Relaxed structures: VTaO4

A uniaxial stress strained VTaO4 along [001]. Positive strain is tensile. Indices refer to the conventional cell of the ordered crystal (Cmmm). On the tetragonal axes of the simpler crystal in which V and Ta aren't told apart, [001] is of the type <001>. The atoms and the rest of the lattice relaxed, so that the only stress is the imposed one.

VTaO4 (Cmmm), -1.2% uniaxial strain along [001], spin-polarized, relaxed in PBE (VASP):
{"group": "Cmmm", "cell": {"a": 6.639, "b": 6.77, "c": 2.999}, "sites": [["O", "4g", 0.1989, 0, 0], ["O", "4j", 0, 0.3032, 0.5], ["Ta", "2b", 0, 0.5, 0], ["V", "2d", 0, 0, 0.5]]}

VTaO4 (Cmmm), +1.2% uniaxial strain along [001], spin-polarized, relaxed in PBE (VASP):
{"group": "Cmmm", "cell": {"a": 6.592, "b": 6.713, "c": 3.072}, "sites": [["O", "4g", 0.1977, 0, 0], ["O", "4j", 0, 0.3054, 0.5], ["Ta", "2b", 0, 0.5, 0], ["V", "2d", 0, 0, 0.5]]}

VTaO4 (Cmmm), +2.4% uniaxial strain along [001], spin-polarized, relaxed in PBE (VASP):
{"group": "Cmmm", "cell": {"a": 6.562, "b": 6.683, "c": 3.109}, "sites": [["O", "4g", 0.1967, 0, 0], ["O", "4j", 0, 0.3062, 0.5], ["Ta", "2b", 0, 0.5, 0], ["V", "2d", 0, 0, 0.5]]}

VTaO4 (Cmmm), +2.4% uniaxial strain along [001], other dimensions held, spin-polarized, relaxed in PBE (VASP):
{"group": "Cmmm", "cell": {"a": 6.618, "b": 6.743, "c": 3.109}, "sites": [["O", "4g", 0.1977, 0, 0], ["O", "4j", 0, 0.3072, 0.5], ["Ta", "2b", 0, 0.5, 0], ["V", "2d", 0, 0, 0.5]]}
